RbFeH4 (P4/mmm)

RbFeH4 was built from RbFeF4 (P4/mmm) by replacing F by H.

How was it computed?
The geometry is from PBEsol (our DFT code, 420 eV cutoff) under symmetry constraints. Single-point runs followed with r2SCAN (our DFT code).

Computing times, on virtual CPUs of a shared Intel Xeon (Granite Rapids) server
Method | k-points | One run
PBEsol (our DFT code) | 6×6×6 | 99 s on 1 CPU
r2SCAN (our DFT code) | 6×6×6 | 5.3 min on 1 CPU
HSE06 (VASP) | 3×3×3 | not given
One run is the wall time to compute the 12-atom cell from scratch, at fixed geometry with those k-points, plus any analysis of its bands, orbitals and charges, which differs between methods.

The density of states is a broadened average over interpolated bands, and can be 20% or more from the value at the Fermi level itself. Bulk RbFeH4 was computed with one antiparallel order, which can lower its symmetry. At its relaxed geometry under PBEsol, the parallel order ends about 345 meV per magnetic atom lower, so the moment, gap and stability given are not the ground state's.

What does the calculation predict?
Property | PBEsol | r2SCAN
Formation energy (eV/atom) | 0.123 | n/a
Volume per atom (Å³) | 10.99 | n/a
Density of states within 0.4 eV of E_F (states/eV per atom) | 0.75 | 0.57

It has no band gap in PBEsol, and the states at the Fermi level are mainly Fe d.

What is known of its stability?
In PBEsol it is unstable against its elements.

Where are the atoms?
{"space_group": "P4/mmm (No. 123)", "abc_angstrom": [3.419, 3.419, 5.638], "angles": [90, 90, 90], "sites": [["H", "2h", 0.5, 0.5, 0.2204], ["H", "2e", 0, 0.5, 0.5], ["Fe", "1d", 0.5, 0.5, 0.5], ["Rb", "1a", 0, 0, 0]]}